Relaxed structures: Pt2B

In Pt2B, one Pt atom in 16 was replaced by Pd or Ag. All runs used one cell of 24 atoms, in which the atoms and the lattice relaxed.

Pt2B (P63/mmc), relaxed in r2SCAN+SOC:
{"group": "P6_3/mmc", "cell": {"a": 2.931, "c": 10.296}, "sites": [["B", "2d", "1/3", "2/3", 0.75], ["Pt", "4f", "1/3", "2/3", 0.1159]]}

Pd substituting for Pt in Pt2B (P63/mmc), 1 in 16, relaxed in r2SCAN:
{"group": "P3m1", "cell": {"a": 5.857, "c": 10.315}, "sites": [["B", "1a", 0, 0, 0.2505], ["B", "1c", "2/3", "1/3", 0.7502], ["B", "3d", 0.1679, 0.3357, 0.7504], ["B", "3d", 0.5004, 0.0009, 0.2502], ["Pd", "1a", 0, 0, 0.6116], ["Pt", "1a", 0, 0, 0.8778], ["Pt", "1c", "2/3", "1/3", 0.1174], ["Pt", "1c", "2/3", "1/3", 0.3859], ["Pt", "3d", 0.0003, 0.5001, 0.6172], ["Pt", "3d", 0.1667, 0.3333, 0.1155], ["Pt", "3d", 0.1675, 0.3351, 0.3837], ["Pt", "3d", 0.5001, 0.0003, 0.8851]]}

Pd substituting for Pt in Pt2B (P63/mmc), 1 in 16, relaxed in PBEsol:
{"group": "P3m1", "cell": {"a": 5.798, "c": 10.324}, "sites": [["B", "1a", 0, 0, 0.2507], ["B", "1c", "2/3", "1/3", 0.7501], ["B", "3d", 0.1672, 0.3345, 0.7499], ["B", "3d", 0.5004, 0.0007, 0.2502], ["Pd", "1a", 0, 0, 0.6124], ["Pt", "1a", 0, 0, 0.8801], ["Pt", "1c", "2/3", "1/3", 0.1161], ["Pt", "1c", "2/3", "1/3", 0.386], ["Pt", "3d", 0.0003, 0.5001, 0.6161], ["Pt", "3d", 0.1666, 0.3333, 0.115], ["Pt", "3d", 0.1674, 0.3348, 0.3848], ["Pt", "3d", 0.5, 0, 0.8854]]}

Pd substituting for Pt in Pt2B (P63/mmc), 1 in 16, relaxed in r2SCAN+SOC:
{"group": "P3m1", "cell": {"a": 5.856, "c": 10.297}, "sites": [["B", "1a", 0, 0, 0.2507], ["B", "1c", "2/3", "1/3", 0.7502], ["B", "3d", 0.1678, 0.3356, 0.7505], ["B", "3d", 0.5004, 0.0009, 0.2502], ["Pd", "1a", 0, 0, 0.6115], ["Pt", "1a", 0, 0, 0.8784], ["Pt", "1c", "2/3", "1/3", 0.117], ["Pt", "1c", "2/3", "1/3", 0.386], ["Pt", "3d", 0.0004, 0.5002, 0.617], ["Pt", "3d", 0.1666, 0.3333, 0.1153], ["Pt", "3d", 0.1676, 0.3352, 0.3839], ["Pt", "3d", 0.5002, 0.0003, 0.8853]]}

Ag substituting for Pt in Pt2B (P63/mmc), 1 in 16, relaxed in r2SCAN:
{"group": "P3m1", "cell": {"a": 5.897, "c": 10.305}, "sites": [["Ag", "1a", 0, 0, 0.5941], ["B", "1a", 0, 0, 0.2487], ["B", "1c", "2/3", "1/3", 0.753], ["B", "3d", 0.1749, 0.3498, 0.7564], ["B", "3d", 0.501, 0.002, 0.2498], ["Pt", "1a", 0, 0, 0.8625], ["Pt", "1c", "2/3", "1/3", 0.1209], ["Pt", "1c", "2/3", "1/3", 0.3884], ["Pt", "3d", 0.0007, 0.5004, 0.6204], ["Pt", "3d", 0.1667, 0.3334, 0.1145], ["Pt", "3d", 0.1692, 0.3385, 0.3808], ["Pt", "3d", 0.5017, 0.0035, 0.8889]]}

Ag substituting for Pt in Pt2B (P63/mmc), 1 in 16, relaxed in PBEsol:
{"group": "P3m1", "cell": {"a": 5.836, "c": 10.297}, "sites": [["Ag", "1a", 0, 0, 0.5984], ["B", "1a", 0, 0, 0.2497], ["B", "1c", "2/3", "1/3", 0.7525], ["B", "3d", 0.1735, 0.3469, 0.7548], ["B", "3d", 0.5009, 0.0018, 0.2496], ["Pt", "1a", 0, 0, 0.8682], ["Pt", "1c", "2/3", "1/3", 0.1182], ["Pt", "1c", "2/3", "1/3", 0.3873], ["Pt", "3d", 0.0005, 0.5003, 0.6188], ["Pt", "3d", 0.1665, 0.333, 0.1143], ["Pt", "3d", 0.1689, 0.3377, 0.3827], ["Pt", "3d", 0.5013, 0.0025, 0.8884]]}

Ag substituting for Pt in Pt2B (P63/mmc), 1 in 16, relaxed in r2SCAN+SOC:
{"group": "P3m1", "cell": {"a": 5.89, "c": 10.292}, "sites": [["Ag", "1a", 0, 0, 0.5952], ["B", "1a", 0, 0, 0.2493], ["B", "1c", "2/3", "1/3", 0.7521], ["B", "3d", 0.1745, 0.349, 0.7562], ["B", "3d", 0.5011, 0.0021, 0.2496], ["Pt", "1a", 0, 0, 0.8651], ["Pt", "1c", "2/3", "1/3", 0.12], ["Pt", "1c", "2/3", "1/3", 0.3879], ["Pt", "3d", 0.0008, 0.5004, 0.6199], ["Pt", "3d", 0.1666, 0.3332, 0.1145], ["Pt", "3d", 0.1693, 0.3386, 0.3812], ["Pt", "3d", 0.5017, 0.0035, 0.8887]]}
